Relaxed structures: MgScAu2

The crystal structure of MgScAu2 was changed from Fm-3m to P63/mmc or P4/mmm. The composition was held, and the atoms and the lattice relaxed within each structure's symmetry.

MgScAu2 (Fm-3m), relaxed in SOGGA (VASP):
{"group": "Fm-3m", "cell": {"a": 6.585}, "sites": [["Au", "8c", 0.25, 0.25, 0.25], ["Mg", "4b", 0, 0, 0.5], ["Sc", "4a", 0, 0, 0]]}

MgScAu2 (P63/mmc), relaxed in LDA (GPAW):
{"group": "P6_3/mmc", "cell": {"a": 4.482, "c": 8.45}, "sites": [["Au", "4f", "1/3", "2/3", 0.5861], ["Mg", "2a", 0, 0, 0], ["Sc", "2c", "1/3", "2/3", 0.25]]}

MgScAu2 (P4/mmm), relaxed in r2SCAN (our DFT code):
{"group": "P4/mmm", "cell": {"a": 3.316, "c": 6.746}, "sites": [["Au", "2h", 0.5, 0.5, 0.2492], ["Mg", "1b", 0, 0, 0.5], ["Sc", "1a", 0, 0, 0]]}

MgScAu2 (P4/mmm), relaxed in PBEsol (our DFT code):
{"group": "P4/mmm", "cell": {"a": 3.297, "c": 6.698}, "sites": [["Au", "2h", 0.5, 0.5, 0.2478], ["Mg", "1b", 0, 0, 0.5], ["Sc", "1a", 0, 0, 0]]}

MgScAu2 (P4/mmm), relaxed in SOGGA (VASP):
{"group": "P4/mmm", "cell": {"a": 3.286, "c": 6.676}, "sites": [["Au", "2h", 0.5, 0.5, 0.2486], ["Mg", "1b", 0, 0, 0.5], ["Sc", "1a", 0, 0, 0]]}

MgScAu2 (P4/mmm), relaxed in LDA (GPAW):
{"group": "P4/mmm", "cell": {"a": 3.262, "c": 6.629}, "sites": [["Au", "2h", 0.5, 0.5, 0.2489], ["Mg", "1b", 0, 0, 0.5], ["Sc", "1a", 0, 0, 0]]}
